Relaxed structures: La3Pt2

In La3Pt2, a fraction x of the Pt atoms was replaced by Pd. Every composition used one cell of 15 atoms with 6 of these sites, and the atoms and the lattice relaxed.

La9Pd2Pt4 (P1), relaxed in PBEsol (VASP) (doubtful: the result may have an error that comes from the set-up or the analysis):
15
Lattice="4.4803 2.5672 5.674 -4.5273 2.5939 5.699 -0.0004 -5.2256 5.7158" pbc="T T T"
La 0.002 0.001 0.008
La -0.012 -0.026 3.423
La 0.998 -2.035 6.974
La -2.283 0.105 7.004
La 1.193 1.865 6.968
Pt 3.524 0.114 7.327
Pt -1.671 -3.22 7.385
Pt -1.947 2.997 7.362
Pd 1.933 -3.097 9.714
Pd 1.632 3.157 9.696
Pt -3.6 -0.175 9.762
La -1.259 -1.92 10.135
La 2.266 -0.155 10.128
La -1.076 1.962 10.116
La -0.032 -0.025 13.618

La9Pd4Pt2 (P1), relaxed in PBEsol (VASP) (doubtful: the result may have an error that comes from the set-up or the analysis):
15
Lattice="4.5186 2.5888 5.6927 -4.4926 2.586 5.6734 0.0105 -5.2272 5.707" pbc="T T T"
La -0.003 0.002 0.008
La 0.025 -0.027 3.445
La 1.048 -2.024 6.98
La -2.226 0.123 6.964
La 1.234 1.821 6.975
Pt -1.923 3.009 7.343
Pd -1.641 -3.229 7.395
Pt 3.584 0.13 7.363
Pd 1.952 -3.066 9.723
Pd -3.599 -0.199 9.696
Pd 1.699 3.198 9.679
La -1.198 -1.908 10.146
La 2.267 -0.142 10.105
La -0.991 1.986 10.11
La 0.027 -0.041 13.581

La9Pd5Pt (P1), relaxed in PBEsol (VASP) (doubtful: the result may have an error that comes from the set-up or the analysis):
15
Lattice="4.4919 2.583 5.6699 -4.5125 2.59 5.6831 -0.0043 -5.2423 5.7083" pbc="T T T"
La 0.001 0.001 0.004
La -0.011 -0.04 3.466
La 0.998 -2.012 6.97
La -2.261 0.097 6.957
La 1.222 1.811 6.957
Pt 3.572 0.127 7.343
Pd -1.666 -3.237 7.398
Pd -1.965 3.026 7.371
Pd 1.925 -3.095 9.692
Pd -3.608 -0.202 9.707
Pd 1.654 3.204 9.662
La -1.224 -1.91 10.119
La 2.226 -0.171 10.09
La -1.013 1.963 10.123
La -0.023 -0.046 13.571

La3Pd2 (R-3), relaxed in PBEsol (VASP):
{"group": "R-3", "cell": {"a": 9.028, "c": 17.044}, "sites": [["La", "3a", 0, 0, 0], ["La", "6c", 0, 0, 0.2045], ["La", "18f", 0.0171, 0.2547, 0.5924], ["Pd", "18f", 0.0213, 0.6099, 0.5675]]}
